Relaxed structures from a DFT study of N on O's site in TeO2 (P41212)

They can include metastable forms and reference structures, such as a clean host or a free molecule. Learned potentials proposed many of the starting structures, and made any amorphous part.

A periodic cell (NO63Te32, charge +5), relaxed in r2SCAN:
96
Lattice="0 9.6885 -7.7035 9.6885 0 -7.7035 -9.6885 0 -7.7035" pbc="T T T"
O -1.21 8.991 -20.681
O 1.127 7.84 -19.65
Te -0.122 9.539 -19.239
Te 4.72 9.554 -19.245
O -1.721 6.06 -18.795
O -0.665 8.48 -17.792
O 4.132 8.529 -17.785
Te -2.253 7.142 -17.332
Te 2.554 7.175 -17.31
O -3.521 5.495 -16.867
O 1.36 5.506 -16.813
O 3.854 6.536 -16.127
O -5.879 6.575 -15.905
O -1.106 6.594 -15.939
Te -4.654 4.955 -15.454
Te 0.171 5.04 -15.411
N -7.584 9.602 -15.159
O -2.979 3.646 -14.971
O 6.941 8.681 -15.03
O 1.752 3.588 -14.86
O -3.137 8.47 -14.885
O 1.759 8.549 -14.892
O -8.056 8.447 -14.798
O 5.596 6.278 -14.184
O -4.095 5.991 -13.953
O 0.697 6.115 -13.967
Te -2.55 2.542 -13.523
Te -2.577 7.375 -13.462
Te 7.207 7.37 -13.455
Te 2.495 2.705 -13.406
Te 2.236 7.503 -13.396
O -6.148 4.201 -13.052
Te -7.24 7.194 -13.088
O -1.258 4.093 -12.954
O 3.667 4.203 -12.972
O -6.179 8.901 -12.853
O -1.326 9.067 -12.921
O 3.508 9.105 -12.943
O 5.993 7.979 -12.205
O -3.745 3.091 -12.132
O 1.206 3.083 -12.079
O -3.741 7.875 -12.056
O 6.009 3.103 -11.98
O 1.066 8.062 -12.006
Te -4.909 4.672 -11.742
Te -0.112 4.669 -11.573
Te 4.693 9.573 -11.555
Te 4.788 4.731 -11.46
Te 9.532 4.685 -11.503
O -6.624 6.229 -11.239
O -1.65 1.188 -11.071
O 3.129 1.233 -11.081
O -1.766 5.998 -11.12
O -6.559 1.178 -10.974
O 3.126 5.96 -11.043
O -5.605 3.735 -10.221
O 4.217 8.402 -10.167
O -0.605 3.586 -10.121
O 4.2 3.611 -10.091
O 8.967 3.566 -10.077
O -0.922 8.707 -10.038
Te 2.511 2.282 -9.663
Te 7.331 2.307 -9.703
Te -2.604 6.893 -9.731
Te -2.181 2.272 -9.615
Te -6.938 2.436 -9.623
Te 2.646 7.061 -9.602
O 5.987 0.713 -9.266
O -3.386 0.631 -9.078
O 1.304 0.685 -9.111
O -3.438 5.239 -9.14
O 1.355 5.506 -9.039
O -8.128 0.31 -8.509
O 8.453 1.324 -8.429
O -1.226 6.862 -8.365
O -5.741 1.932 -8.28
O -1.035 1.812 -8.186
O 3.647 1.754 -8.208
Te -0.904 9.08 -8.099
Te 4.873 0.262 -7.801
Te 0.144 0.15 -7.704
Te -4.602 0.176 -7.718
Te -4.671 4.949 -7.678
Te 0.26 4.938 -7.619
O 1.656 3.584 -7.18
O -3.132 3.721 -7.089
O 5.526 1.301 -6.379
O -4.163 1.239 -6.223
O 0.664 1.2 -6.184
O 0.727 6.086 -6.22
Te 2.244 2.497 -5.72
Te -2.559 2.557 -5.718
O -1.247 4.139 -5.225
O 1.192 3.072 -4.289
Te -0.185 0.024 -3.919
O -1.836 1.286 -3.499

A periodic cell (NO63Te32, charge +4, atomic moments summing to 0.8 μB), relaxed in r2SCAN:
96
Lattice="0 9.6885 -7.7035 9.6885 0 -7.7035 -9.6885 0 -7.7035" pbc="T T T"
O -1.353 8.958 -20.624
O 1.085 7.784 -19.649
Te -0.172 9.522 -19.274
O -1.717 6.184 -18.821
O -0.654 8.541 -17.754
O 4.199 8.52 -17.78
Te 2.61 7.149 -17.285
Te -2.25 7.183 -17.298
O -3.502 5.524 -16.844
O 1.395 5.49 -16.792
O 3.83 6.596 -15.961
Te 8.771 9.663 -15.988
O -5.928 6.62 -15.895
O -1.069 6.609 -15.946
Te -4.66 4.967 -15.459
Te 4.948 4.916 -15.368
Te 0.174 5.02 -15.425
N -7.72 9.586 -15.118
O -3.074 3.609 -14.979
O 1.708 3.547 -14.879
O 6.566 8.357 -14.858
O -3.125 8.459 -14.884
O 1.76 8.474 -14.917
O -8.35 8.428 -14.672
O -4.107 5.998 -13.963
O 0.708 6.066 -13.96
O 5.488 5.997 -13.942
Te -2.581 2.585 -13.478
Te 2.409 2.659 -13.395
Te 7.115 7.321 -13.377
Te -2.59 7.368 -13.449
Te 2.258 7.453 -13.429
Te -7.404 7.286 -13.285
O -6.19 4.24 -13.002
O 3.524 9.052 -12.961
O -1.352 4.192 -12.947
O 3.529 4.197 -12.947
O -6.235 8.958 -12.897
O -1.362 9.083 -12.908
O 1.056 3.017 -12.145
O -3.783 3.102 -12.124
O 5.987 3.184 -12.08
O -3.782 7.867 -12.077
O 1.053 8.083 -12.075
O 5.904 7.887 -12.048
Te -4.984 4.754 -11.657
Te 9.534 4.843 -11.669
Te -0.15 4.688 -11.579
Te -4.995 9.52 -11.584
Te 4.699 9.527 -11.563
Te 4.721 4.806 -11.541
O -1.662 1.208 -11.081
O 3.156 1.254 -11.11
O -6.541 6.123 -11.107
O -1.712 6.06 -11.063
O 3.085 6.051 -11.059
O -6.636 1.173 -11.013
O -5.594 3.67 -10.194
O 8.868 3.819 -10.196
O -0.665 3.629 -10.119
O 4.213 3.685 -10.141
O 4.141 8.458 -10.116
O -0.749 8.878 -10.017
Te 7.402 2.544 -9.877
Te -2.214 2.266 -9.608
Te 2.673 2.27 -9.6
Te -6.987 2.404 -9.644
Te -2.456 6.9 -9.573
Te 2.598 7.117 -9.583
O -3.423 0.627 -9.071
O -3.549 5.348 -9.134
O 1.35 5.494 -9.071
O 1.423 0.687 -9.021
O 6.608 0.562 -8.848
O 8.824 1.834 -8.715
O -8.513 0.38 -8.383
O 4.003 1.745 -8.368
O -5.835 1.833 -8.29
O -1.134 6.592 -8.267
O -1.025 1.776 -8.224
Te -4.642 0.147 -7.716
Te 0.178 0.129 -7.729
Te 5.101 0.105 -7.698
Te 0.174 4.939 -7.718
O -3.162 3.644 -7.229
O 1.702 3.551 -7.213
O -4.163 1.234 -6.235
O 5.575 1.17 -6.226
O 0.706 6.013 -6.242
O 0.661 1.121 -6.143
Te -2.577 2.568 -5.782
Te 2.276 2.582 -5.712
O -1.306 4.251 -5.311
O 1.115 3.149 -4.343
Te -0.07 0.077 -4.082
O -1.782 1.443 -3.595

A periodic cell (NO31Te16, charge +2, atomic moments summing to 0.7 μB), relaxed in r2SCAN:
48
Lattice="-9.6885 0 0 0 -9.6885 0 -4.8443 -4.8443 7.7035" pbc="T T T"
Te -4.746 -4.721 -0.001
Te -9.537 -4.702 0.062
O -3.131 -6.053 0.498
O -3.105 -1.175 0.516
O -8.085 -6.224 0.556
O -8.065 -0.894 0.899
N -8.57 -9.405 1.233
O -4.212 -8.439 1.41
O -8.946 -3.555 1.435
O -4.183 -3.625 1.418
Te -2.618 -7.16 1.923
Te -2.565 -2.29 1.944
Te -7.294 -7.106 2.017
Te -7.312 -2.373 2.268
O -10.996 -10.377 2.441
O -6.192 -5.478 2.404
O -11.044 -5.558 2.466
O -6.112 -10.459 2.596
O -8.621 -6.766 3.293
O -3.796 -6.622 3.334
O -3.696 -11.49 3.386
O -8.553 -11.495 3.552
Te -4.915 -4.991 3.76
Te -4.94 -9.862 3.95
Te -9.915 -9.838 3.877
Te -9.885 -5.052 3.858
O -6.651 -3.449 4.197
O -11.417 -3.71 4.338
O -11.495 -8.533 4.366
O -6.55 -8.511 4.357
O -5.682 -5.924 5.186
O -10.473 -10.948 5.304
O -10.399 -6.158 5.287
O -5.544 -10.922 5.382
Te -7.222 -12.166 5.744
Te -11.999 -12.306 5.761
Te -11.991 -7.452 5.825
Te -7.219 -7.513 5.799
O -13.37 -4.353 6.065
O -13.215 -9.088 6.345
O -8.431 -9.089 6.266
O -8.411 -4.142 6.26
O -6 -12.874 7.098
O -10.909 -12.894 7.175
O -10.826 -7.955 7.217
O -5.996 -7.97 7.155
Te -5.034 -4.862 7.267
Te -9.548 -14.408 7.673

A periodic cell (NO31Te16, charge +2, atomic moments summing to 0.8 μB), relaxed in r2SCAN:
48
Lattice="-9.6885 0 0 0 -9.6885 0 -4.8443 -4.8443 7.7035" pbc="T T T"
Te -4.747 -9.564 0.012
Te -9.542 -4.78 0.021
Te -4.827 -4.815 0.08
O -7.936 -1.198 0.424
O -7.976 -6.082 0.541
O -3.166 -5.975 0.509
O -3.049 -1.135 0.52
N -9.063 -8.573 1.444
O -4.228 -8.413 1.413
O -9.04 -3.612 1.405
O -4.146 -3.596 1.423
Te -2.64 -2.417 1.816
Te -2.638 -7.133 1.92
Te -7.511 -2.282 1.927
Te -7.332 -7.13 1.98
O -10.059 -8.867 2.258
O -10.935 -5.587 2.434
O -6.09 -5.49 2.433
O -6.133 -10.397 2.457
O -8.741 -11.36 3.221
O -3.538 -11.377 3.288
O -8.462 -6.658 3.405
O -3.715 -6.596 3.365
Te -4.995 -9.889 3.862
Te -9.842 -5.047 3.875
Te -4.973 -4.98 3.869
O -11.428 -3.739 4.338
Te -9.495 -9.674 4.365
O -6.625 -8.62 4.44
O -6.636 -3.82 4.411
O -11.268 -8.721 4.553
O -5.459 -11.091 5.229
O -10.351 -6.189 5.292
O -5.484 -6.193 5.261
O -10.247 -11.057 5.397
Te -11.962 -12.306 5.744
Te -7.121 -12.333 5.798
Te -11.948 -7.492 5.85
Te -7.057 -7.354 5.766
O -13.333 -4.239 6.145
O -8.634 -9.08 6.283
O -13.282 -9.047 6.311
O -8.481 -4.15 6.3
O -10.962 -12.909 7.226
O -6.021 -12.898 7.222
O -6.097 -8.026 7.23
O -10.895 -7.991 7.33
Te -4.738 -4.865 7.527

A periodic cell (NO31Te16, charge +2, atomic moments summing to 0.7 μB), relaxed in r2SCAN:
48
Lattice="-9.6885 0 0 0 -9.6885 0 -4.8443 -4.8443 7.7035" pbc="T T T"
Te -4.763 -4.775 0.006
Te -9.537 -4.746 0.008
O -7.956 -1.181 0.443
O -3.126 -5.977 0.464
O -3.071 -1.166 0.473
O -8.095 -6.199 0.564
O -4.17 -8.405 1.379
O -8.997 -3.623 1.415
O -4.131 -3.617 1.435
N -9.228 -8.747 1.518
Te -2.646 -2.4 1.809
Te -2.604 -7.119 1.886
Te -7.465 -2.26 1.925
Te -7.375 -7.139 2.022
O -10.22 -9.388 2.213
O -6.109 -10.358 2.425
O -6.14 -5.556 2.41
O -10.97 -5.522 2.443
O -8.619 -11.391 3.314
O -3.54 -11.343 3.272
O -3.728 -6.598 3.304
O -8.534 -6.669 3.423
Te -4.979 -9.86 3.841
Te -4.976 -5.002 3.81
Te -9.859 -4.984 3.867
Te -9.483 -9.629 4.226
O -11.41 -3.64 4.317
O -6.604 -8.578 4.408
O -6.622 -3.797 4.355
O -11.233 -8.59 4.47
O -5.459 -11.069 5.197
O -5.471 -6.173 5.217
O -10.251 -10.923 5.344
O -10.399 -6.069 5.316
Te -7.113 -12.32 5.748
Te -11.969 -12.263 5.756
Te -11.928 -7.457 5.832
Te -7.071 -7.36 5.764
O -13.282 -4.194 6.162
O -13.197 -9.075 6.336
O -8.53 -9.026 6.275
O -8.452 -4.154 6.265
O -5.99 -12.901 7.162
O -10.894 -12.833 7.193
O -6.028 -7.972 7.202
O -10.828 -7.949 7.28
Te -4.774 -4.87 7.455
Te -9.583 -14.379 7.679

A periodic cell (NO31Te16, charge +5), relaxed in r2SCAN:
48
Lattice="-9.6885 0 0 0 -9.6885 0 -4.8443 -4.8443 7.7035" pbc="T T T"
Te -4.683 -4.706 0.037
N -9.279 -7.64 0.423
O -3.163 -5.98 0.543
O -3.117 -1.279 0.469
O -8.018 -1.166 0.535
O -8.559 -6.633 0.728
O -8.942 -3.623 1.405
O -4.23 -8.434 1.506
O -4.238 -3.616 1.504
Te -7.324 -2.42 1.875
Te -2.561 -2.367 1.901
Te -2.644 -7.1 1.96
O -10.932 -10.444 2.386
O -6.125 -10.421 2.401
O -10.97 -5.554 2.411
Te -7.069 -7.407 2.645
O -6.141 -5.729 2.715
O -3.665 -11.512 3.376
O -8.351 -11.613 3.479
O -8.633 -6.861 3.49
O -3.695 -6.559 3.466
Te -4.864 -10.003 3.751
Te -9.986 -9.766 3.834
Te -9.855 -5.066 3.828
Te -4.83 -4.928 3.939
O -11.499 -8.619 4.341
O -11.323 -3.657 4.311
O -6.588 -3.69 4.271
O -6.55 -8.154 4.4
O -5.714 -10.929 5.162
Te -7.428 -12.072 5.286
O -10.31 -10.955 5.271
O -10.428 -6.15 5.269
O -5.416 -5.904 5.517
Te -11.85 -12.247 5.736
Te -11.952 -7.433 5.783
Te -7.364 -7.222 5.979
O -13.208 -4.355 6.092
O -13.274 -9.103 6.336
O -8.289 -4.054 6.346
O -8.292 -8.909 6.381
O -10.809 -12.75 7.207
O -10.833 -7.961 7.188
O -5.936 -7.666 7.209
Te -4.674 -5.133 7.333
O -5.54 -12.256 7.625
Te -4.906 -9.349 7.628
Te -9.544 -14.282 7.663

A periodic cell (NO31Te16, charge +4, atomic moments summing to 0.7 μB), relaxed in r2SCAN:
48
Lattice="-9.6885 0 0 0 -9.6885 0 -4.8443 -4.8443 7.7035" pbc="T T T"
Te -4.677 -4.719 0.026
O -8.65 -6.873 0.425
O -3.118 -1.396 0.39
O -3.079 -6.015 0.501
O -7.932 -1.024 0.541
N -9.393 -7.694 0.802
O -8.906 -3.631 1.331
O -4.171 -8.45 1.466
O -4.214 -3.688 1.518
Te -2.53 -2.38 1.917
Te -7.409 -2.234 1.914
Te -2.583 -7.086 1.979
O -11.081 -10.41 2.39
O -10.932 -5.538 2.431
O -6.18 -10.295 2.608
Te -6.926 -7.413 2.746
O -6.135 -5.664 2.752
O -3.719 -11.573 3.335
O -8.622 -11.499 3.296
O -8.574 -6.851 3.367
O -3.702 -6.52 3.415
Te -9.887 -9.893 3.754
Te -9.783 -5.023 3.823
Te -4.8 -9.999 3.859
Te -4.827 -4.813 3.916
O -11.421 -8.556 4.316
O -11.276 -3.645 4.311
O -6.542 -3.587 4.267
O -6.487 -8.117 4.469
O -10.306 -10.915 5.281
O -10.313 -6.109 5.276
O -5.484 -10.906 5.351
O -5.418 -5.79 5.497
Te -11.838 -12.233 5.721
Te -7.145 -12.246 5.72
Te -11.873 -7.426 5.75
Te -7.418 -7.184 6.063
O -13.178 -4.247 6.097
O -13.248 -9.03 6.285
O -8.423 -4.135 6.269
O -8.25 -8.903 6.405
O -5.992 -12.994 7.058
O -10.82 -12.726 7.229
O -10.749 -7.996 7.155
O -5.937 -7.661 7.197
Te -4.75 -4.987 7.268
Te -4.887 -9.29 7.568
Te -9.614 -14.273 7.674

A periodic cell (NO63Te32, charge +4, atomic moments summing to 0.7 μB), relaxed in r2SCAN:
96
Lattice="0 9.6885 -7.7035 9.6885 0 -7.7035 -9.6885 0 -7.7035" pbc="T T T"
O -1.331 9.048 -20.725
O 1.08 7.933 -19.767
Te -0.184 9.547 -19.321
O -1.741 6.111 -18.733
O -0.684 8.51 -17.843
O 4.186 8.451 -17.8
Te -2.326 7.263 -17.39
Te 2.6 7.134 -17.313
O 1.293 5.506 -16.755
O -3.464 5.598 -16.769
O -5.907 6.641 -15.898
O 3.758 6.577 -15.936
O -1.119 6.822 -15.922
Te -0.062 5.254 -15.486
Te -4.64 5.003 -15.398
Te 4.982 4.965 -15.33
O 1.008 2.722 -14.937
O -3.05 3.659 -14.918
O 6.544 8.442 -14.946
O 1.772 8.547 -14.919
O -3.12 8.543 -14.824
O -8.003 8.601 -14.841
N 0.242 1.918 -14.55
O 0.712 6.063 -13.996
O -4.085 6.082 -13.94
O 5.467 6.077 -13.907
Te -7.457 7.424 -13.471
Te -2.539 7.379 -13.49
Te 7.126 7.407 -13.461
Te 2.304 7.491 -13.464
Te -2.598 2.56 -13.447
O -6.173 4.217 -12.984
O 3.59 9.041 -12.97
O -1.301 4.164 -12.901
O -1.311 9.01 -12.891
O -6.14 9.07 -12.841
Te 2.774 2.322 -12.694
O 3.595 4.056 -12.673
O 1.135 2.905 -12.078
O -3.784 3.089 -12.085
O 1.139 8.031 -12.061
O -3.699 7.805 -12.014
O 6.002 7.952 -12.041
O 6.009 3.116 -11.949
Te -5.026 4.717 -11.574
Te -4.792 9.378 -11.564
Te 4.732 9.585 -11.565
Te -0.083 9.658 -11.645
Te -0.158 4.704 -11.523
Te 9.544 4.707 -11.543
Te 4.843 4.824 -11.367
O -6.544 1.226 -11.107
O -6.598 6.034 -11.057
O -1.736 1.197 -11.041
O 3.232 1.545 -10.992
O -1.654 6.041 -11
O 3.214 6.074 -11.036
O -5.575 3.622 -10.127
O -0.649 3.609 -10.079
O 8.956 3.627 -10.112
O 4.191 8.501 -10.115
O -0.602 8.632 -10.025
O 4.296 3.798 -9.907
Te -7.062 2.294 -9.654
Te 7.352 2.28 -9.69
Te -2.264 2.284 -9.595
Te 2.662 7.171 -9.602
Te -2.371 7 -9.542
Te 2.517 2.517 -9.338
O 6.105 0.653 -9.155
O 1.365 0.86 -9.08
O 1.324 5.534 -9.088
O -3.513 0.69 -9.037
O -3.505 5.452 -9.047
O 8.548 1.494 -8.402
O -5.963 1.787 -8.22
O -1.1 1.796 -8.184
O -1.101 6.64 -8.2
Te 0.001 9.452 -8.227
O 3.751 1.846 -8.135
Te 5.001 0.128 -7.716
Te -4.71 0.196 -7.664
Te 0.171 0.225 -7.724
Te 0.169 4.991 -7.712
O 1.759 3.586 -7.242
O -3.144 3.694 -7.125
O 5.57 1.204 -6.279
O 0.726 6.063 -6.265
O 0.681 1.237 -6.226
O -4.228 1.295 -6.194
Te -2.569 2.592 -5.701
Te 2.317 2.566 -5.717
O -1.303 4.196 -5.231
O 1.143 3.12 -4.351
O -1.784 1.222 -3.433
O 1.345 0.522 -1.546

A periodic cell (NO31Te16, charge +5), relaxed in HSE06:
48
Lattice="-9.6885 0 0 0 -9.6885 0 -4.8443 -4.8443 7.7035" pbc="T T T"
Te -9.406 -4.704 0.095
Te -4.696 -4.673 0.051
N -7.622 -9.767 0.234
O -2.808 -0.995 0.389
O -8.058 -6.097 0.574
O -3.149 -5.96 0.583
O -8.13 -1.176 0.651
O -4.216 -8.351 1.447
O -4.127 -3.462 1.39
O -8.958 -3.562 1.491
Te -2.535 -2.292 1.944
Te -2.663 -7.016 2.034
Te -7.293 -6.962 2.069
O -10.894 -10.335 2.348
Te -7.298 -2.399 2.297
O -11.101 -5.452 2.506
O -6.19 -5.404 2.526
O -6.149 -10.466 2.579
O -3.62 -11.36 3.308
O -8.653 -6.669 3.27
O -3.869 -6.47 3.445
O -8.566 -11.438 3.499
Te -9.872 -9.777 3.787
Te -4.995 -9.854 3.93
Te -9.929 -4.952 3.879
Te -4.95 -4.866 3.866
O -6.691 -3.421 4.167
O -11.435 -8.51 4.296
O -6.591 -8.457 4.308
O -11.485 -3.652 4.44
O -10.445 -10.843 5.255
O -10.414 -6.073 5.283
O -5.491 -10.964 5.356
O -5.751 -5.735 5.381
Te -11.865 -12.064 5.742
Te -7.466 -7.591 5.692
Te -7.185 -12.177 5.772
Te -11.896 -7.469 5.791
O -8.499 -4.037 6.179
O -8.322 -9.208 6.303
O -13.137 -9.053 6.381
O -13.012 -4.521 6.924
O -6.076 -13.192 6.986
O -6.101 -7.587 7.042
O -10.648 -7.945 7.099
O -10.759 -12.58 7.185
Te -5.789 -5.414 7.36
Te -9.622 -14.133 7.643

A periodic cell (NO31Te16, charge +4, net moment 1 μB), relaxed in HSE06:
48
Lattice="-9.6885 0 0 0 -9.6885 0 -4.8443 -4.8443 7.7035" pbc="T T T"
Te -4.549 -9.567 0.025
Te -4.745 -4.775 0.046
Te -9.473 -4.671 0.014
N -7.701 -9.77 0.234
O -7.91 -6.072 0.539
O -3.165 -6.091 0.494
O -3.206 -1.402 0.586
O -8.391 -1.154 0.731
O -9.011 -3.596 1.489
O -4.157 -8.55 1.553
O -4.236 -3.808 1.593
Te -2.655 -7.043 2.013
Te -7.308 -6.976 2.051
Te -7.463 -2.319 2.102
Te -2.606 -2.308 2.098
O -11.088 -10.353 2.427
O -6.213 -10.363 2.458
O -11.157 -5.451 2.509
O -6.293 -5.401 2.606
O -8.776 -6.71 3.154
O -3.917 -6.471 3.325
O -3.796 -11.429 3.436
O -8.613 -11.421 3.464
Te -4.898 -4.759 3.705
Te -9.953 -9.768 3.775
Te -5.032 -9.753 3.76
Te -9.898 -5.034 3.831
O -6.601 -3.342 4.122
O -11.46 -8.452 4.328
O -6.594 -8.307 4.276
O -11.443 -3.67 4.427
O -10.477 -10.801 5.263
O -5.739 -10.653 5.278
O -10.329 -6.111 5.288
O -5.572 -5.6 5.399
Te -7.119 -11.999 5.607
Te -11.743 -12.177 5.837
Te -7.293 -7.618 5.858
Te -11.892 -7.441 5.854
O -8.378 -9.168 6.318
O -13.138 -9.016 6.355
O -5.678 -12.678 6.73
O -7.836 -4.28 6.652
O -10.421 -12.732 7.02
O -13.324 -4.416 6.998
O -5.942 -7.955 7.107
Te -5.703 -4.837 7.145
O -10.69 -7.973 7.195

A periodic cell (NO31Te16, charge +3, net moment 2 μB), relaxed in HSE06:
48
Lattice="-9.6885 0 0 0 -9.6885 0 -4.8443 -4.8443 7.7035" pbc="T T T"
O -3.1 -1.359 0.428
O -3.086 -5.997 0.489
O -7.977 -1.104 0.462
O -8.525 -6.936 0.589
N -9.014 -7.961 1.028
O -8.864 -3.717 1.316
O -4.134 -8.441 1.419
O -4.183 -3.669 1.477
Te -2.541 -2.343 1.925
Te -7.458 -2.238 1.853
Te -2.583 -7.067 1.953
O -11.114 -10.39 2.443
O -6.196 -10.271 2.549
O -10.934 -5.535 2.451
Te -7.013 -7.376 2.745
O -6.125 -5.679 2.712
O -8.661 -11.489 3.228
O -3.76 -11.563 3.321
O -3.699 -6.519 3.377
O -8.538 -6.762 3.58
Te -4.846 -9.997 3.808
Te -9.891 -9.884 3.772
Te -9.848 -4.992 3.865
Te -4.87 -4.843 3.917
O -6.548 -3.598 4.225
O -11.39 -8.527 4.33
O -11.322 -3.597 4.318
O -6.463 -8.098 4.456
O -10.311 -10.906 5.277
O -5.575 -10.864 5.285
O -10.434 -6.042 5.305
O -5.42 -5.758 5.505
Te -7.164 -12.265 5.667
Te -11.877 -12.228 5.758
Te -11.909 -7.444 5.762
Te -7.312 -7.224 6.041
O -13.198 -4.163 6.1
O -8.443 -4.156 6.238
O -13.209 -9.111 6.297
O -8.283 -8.885 6.354
O -6.025 -12.926 6.997
O -10.768 -7.99 7.149
O -10.807 -12.761 7.199
O -5.915 -7.795 7.194
Te -4.775 -4.789 7.33
Te -4.834 -9.402 7.572
Te -9.594 -14.283 7.662
Te -9.501 -9.536 7.703

A periodic cell (NO31Te16, charge +2, net moment 1 μB), relaxed in HSE06:
48
Lattice="-9.6885 0 0 0 -9.6885 0 -4.8443 -4.8443 7.7035" pbc="T T T"
O -3.089 -5.998 0.484
O -3.081 -1.223 0.484
O -8.005 -1.092 0.538
O -8.467 -7.039 0.68
N -8.833 -8.187 1.175
O -8.904 -3.702 1.329
O -4.137 -8.44 1.411
O -4.118 -3.605 1.435
Te -2.587 -7.081 1.94
Te -2.541 -2.272 1.923
Te -7.458 -2.243 1.905
O -10.957 -5.525 2.449
O -11.029 -10.335 2.455
O -6.158 -10.323 2.507
Te -7.128 -7.335 2.506
O -6.169 -5.604 2.579
O -8.631 -11.485 3.292
O -3.725 -11.489 3.341
O -3.727 -6.552 3.336
O -8.522 -6.68 3.537
Te -9.863 -9.855 3.845
Te -4.877 -9.945 3.808
Te -9.867 -4.971 3.853
Te -4.96 -4.916 3.894
O -6.562 -8.198 4.309
O -11.377 -3.616 4.33
O -6.549 -3.583 4.289
O -11.388 -8.499 4.353
O -10.365 -10.913 5.295
O -5.571 -10.817 5.293
O -10.429 -6.031 5.294
O -5.547 -5.922 5.357
Te -7.146 -12.255 5.739
Te -11.94 -12.279 5.796
Te -11.916 -7.417 5.779
Te -7.204 -7.255 5.852
O -13.263 -4.2 6.139
O -13.172 -9.106 6.322
O -8.306 -8.912 6.295
O -8.398 -4.152 6.264
O -5.988 -12.821 7.099
O -5.923 -7.876 7.126
O -10.816 -12.826 7.184
O -10.773 -7.933 7.169
Te -4.744 -14.395 7.521
Te -4.815 -9.426 7.572
Te -9.541 -14.344 7.675
Te -9.472 -9.495 7.676

A periodic cell (NO31Te16, charge +1), relaxed in HSE06:
48
Lattice="-9.6885 0 0 0 -9.6885 0 -4.8443 -4.8443 7.7035" pbc="T T T"
O -3.061 -5.965 0.503
O -3.089 -1.133 0.521
O -7.958 -1.079 0.553
O -8.438 -6.806 0.745
N -9.068 -8 1.303
O -4.143 -8.394 1.395
O -8.926 -3.661 1.362
O -4.108 -3.558 1.407
Te -2.561 -7.093 1.921
Te -7.425 -2.246 1.905
Te -2.545 -2.234 1.918
Te -7.265 -7.372 2.269
O -10.955 -10.326 2.444
O -6.131 -5.614 2.416
O -6.089 -10.353 2.465
O -10.91 -5.551 2.459
O -8.558 -11.442 3.312
O -3.681 -6.554 3.329
O -3.67 -11.441 3.356
O -8.38 -6.65 3.583
Te -4.915 -9.899 3.84
Te -5.009 -4.988 3.804
Te -9.843 -9.839 3.87
Te -9.856 -4.99 3.887
O -6.566 -8.415 4.335
O -6.609 -3.667 4.285
O -11.414 -8.548 4.385
O -11.38 -3.664 4.358
O -5.552 -6.052 5.244
O -10.328 -10.951 5.28
O -5.55 -10.916 5.261
O -10.42 -6.096 5.287
Te -7.159 -12.271 5.703
Te -7.15 -7.317 5.742
Te -11.936 -12.272 5.794
Te -11.942 -7.438 5.795
O -8.445 -4.153 6.25
O -13.27 -4.123 6.202
O -8.365 -8.955 6.274
O -13.204 -9.111 6.353
O -6.04 -12.811 7.1
O -5.95 -7.905 7.138
O -10.842 -12.814 7.205
O -10.82 -7.953 7.196
Te -4.833 -9.43 7.632
Te -9.531 -14.355 7.699
Te -14.373 -14.258 7.657
Te -9.468 -9.508 7.689

A periodic cell (NO31Te16, net moment 1 μB), relaxed in HSE06:
48
Lattice="-9.6885 0 0 0 -9.6885 0 -4.8443 -4.8443 7.7035" pbc="T T T"
Te -4.681 -9.528 0.003
Te -4.685 -4.679 0.008
O -7.967 -5.989 0.505
O -3.113 -6.002 0.52
O -3.12 -1.156 0.514
O -7.943 -1.123 0.522
O -4.151 -8.416 1.416
O -4.146 -3.57 1.415
O -8.992 -3.546 1.39
N -8.982 -8.487 1.506
Te -7.442 -7.116 1.912
Te -2.58 -7.112 1.927
Te -7.426 -2.263 1.925
Te -2.582 -2.26 1.928
O -6.113 -10.373 2.448
O -10.919 -5.55 2.434
O -6.076 -5.489 2.406
O -10.985 -10.363 2.45
O -8.548 -11.425 3.321
O -3.699 -11.43 3.336
O -3.671 -6.574 3.343
O -8.478 -6.547 3.364
Te -9.849 -9.849 3.842
Te -4.99 -4.997 3.833
Te -5.002 -9.844 3.857
Te -9.837 -4.994 3.855
O -11.437 -3.709 4.348
O -6.603 -8.558 4.362
O -11.426 -8.522 4.367
O -6.579 -3.683 4.386
O -10.389 -10.983 5.245
O -5.53 -6.131 5.222
O -5.51 -10.954 5.274
O -10.349 -6.105 5.269
Te -11.947 -12.275 5.756
Te -7.093 -12.266 5.796
Te -11.947 -7.417 5.778
Te -7.111 -7.425 5.759
O -13.271 -4.182 6.248
O -13.258 -8.985 6.282
O -8.418 -8.988 6.305
O -8.406 -4.136 6.309
O -10.86 -12.821 7.181
O -5.979 -12.799 7.22
O -10.85 -7.955 7.2
O -5.992 -7.952 7.171
Te -14.386 -14.421 7.647
Te -14.374 -9.51 7.69

A periodic cell (NO31Te16, charge -1), relaxed in HSE06:
48
Lattice="-9.6885 0 0 0 -9.6885 0 -4.8443 -4.8443 7.7035" pbc="T T T"
Te -4.673 -4.693 0.013
Te -9.511 -9.488 0.068
O -8.017 -6.045 0.483
O -3.103 -5.996 0.522
O -7.929 -1.207 0.468
O -3.109 -1.154 0.507
O -4.127 -8.427 1.412
O -8.954 -3.607 1.385
O -4.132 -3.558 1.401
N -9.086 -8.463 1.611
Te -7.577 -7.246 1.895
Te -2.553 -7.108 1.928
Te -7.414 -2.29 1.896
Te -2.579 -2.258 1.924
O -6.127 -10.352 2.433
O -10.906 -5.54 2.437
O -6.046 -5.432 2.386
O -11.004 -10.369 2.472
O -8.563 -11.445 3.274
O -3.72 -11.427 3.312
O -3.65 -6.565 3.331
O -8.472 -6.521 3.404
Te -9.818 -9.843 3.818
Te -5.017 -9.835 3.841
Te -4.998 -4.98 3.819
Te -9.815 -5.006 3.862
O -6.614 -8.576 4.376
O -11.404 -8.504 4.356
O -11.44 -3.702 4.37
O -6.597 -3.68 4.376
O -10.359 -10.971 5.237
O -5.514 -10.959 5.25
O -5.532 -6.148 5.193
O -10.363 -6.095 5.282
Te -11.938 -12.26 5.772
Te -7.112 -12.251 5.776
Te -11.953 -7.424 5.777
Te -7.083 -7.405 5.765
O -13.252 -9.014 6.269
O -8.41 -8.977 6.322
O -13.246 -4.1 6.343
O -8.416 -4.139 6.293
O -10.826 -12.798 7.189
O -6.023 -12.761 7.2
O -10.858 -7.975 7.192
O -5.97 -7.944 7.169
Te -9.526 -14.361 7.702
Te -14.358 -9.558 7.684
